Computed properties of Pb5Sn2S4Se3 (Imm2)

The starting structure is that of PbS (Fm-3m), with 3/7 of the S replaced by Se and 2/7 of the Pb replaced by Sn in one ordered arrangement.

Structure relaxed by r2SCAN in our DFT code. Relaxed separately: PBEsol (our DFT code) and the machine-learned potential PET-OMat-S.

Computing times, on virtual CPUs of a shared Intel Xeon (Granite Rapids) server
Method | k-points | One run
r2SCAN (our DFT code) | 6×6×6 | 2.5 min on 8 CPUs
r2SCAN (VASP) | 6×6×6 | not given
PBEsol (our DFT code) | 6×6×6 | 2.1 min on 8 CPUs
r2SCAN+rVV10 (our DFT code) | 6×6×6 | 74 s on 8 CPUs
PET-OMat-S | n/a | under 1 s on 1 CPU
One run is the wall time to compute the 14-atom cell from scratch, at fixed geometry with those k-points, plus any analysis of its bands, orbitals and charges, which differs between methods.

The formation energy's elemental references include the S8 molecule.

The crystal is orthorhombic, Imm2 (No. 44), with a = 4.241 Å, b = 6.027 Å, c = 30.093 Å. Its sites are S 2b (1/2, 0, 0.2171), 2b (0, 1/2, 0.1427), 2b (1/2, 0, 0.0801), 2b (0, 1/2, 0.0039); Se 2b (1/2, 0, 0.3575), 2b (0, 1/2, 0.2847), 2b (0, 1/2, 0.4337); Sn 2a (0, 0, 0.2783), 2a (0, 0, 0.1405); Pb 2a (0, 0, 0.0022), 2a (0, 0, 0.4275), 2a (0, 0, 0.8539), 2a (0, 0, 0.7081), 2a (0, 0, 0.5697).

At 0 K, PET-OMat-S finds it unstable, with imaginary vibration at the zone centre (down to 103i cm⁻¹).

Property | Method and value
Formation energy (eV/atom) | r2SCAN gives −0.599, PBEsol gives −0.518, PET-OMat-S gives −0.513